NbNiSi (P42/mmc)

This crystal was modelled from TaNiSi (F-43m; itself made from NiSi2 by substitution) by replacing Ta by Nb, then rearranging the Si and Nb atoms into a pattern of space group P42/mmc.

Method
Structure relaxed by PBE in the program GPAW. Relaxed separately: the machine-learned potential MACE-MPA-0.

Computing times, on virtual CPUs of a shared server
Method | k-points | One run
PBE (GPAW) | 9×9×6 | 3.7 min on 2 CPUs
MACE-MPA-0 | n/a | under 1 s on 1 CPU
One run is the wall time to compute the 6-atom cell from scratch, at fixed geometry with those k-points, plus any analysis of its bands, orbitals and charges, which differs between methods.

The density of states is a broadened average over interpolated bands, and can be 20% or more from the value at the Fermi level itself. The properties listed below are for a state with no moment on Ni.

Structure
The crystal is tetragonal (P42/mmc). Its primitive cell in fractional coordinates:
a, b, c = 3.939, 3.939, 6.062 Å; α, β, γ = 90°, 90°, 90°
Si 0.5 0 0.25
Si 0.5 0 0.75
Nb 0 0.5 0.75
Nb 0 0.5 0.25
Ni 0 0 0
Ni 0.5 0.5 0.5

Stability
At 0 K, PBE in the program VASP finds no imaginary vibration at the zone centre, though MACE-MPA-0 finds a vibration that is very soft or unstable.

Properties
Property | Method and value
Formation energy (eV/atom) | PBE gives −0.106, MACE-MPA-0 gives −0.078
Volume per atom (Å³) | PBE gives 15.67, MACE-MPA-0 gives 15.34
Bulk modulus (GPa) | MACE-MPA-0 gives 145
Density of states at E_F (states/eV per atom) | PBE gives 1.05
Shear modulus (GPa) | MACE-MPA-0 gives 37
Debye temperature from elasticity (K) | MACE-MPA-0 gives 323
Highest phonon at Γ (cm⁻¹) | MACE-MPA-0 gives 245

It has no band gap in PBE, and the states at the Fermi level are mainly Nb d and Ni d.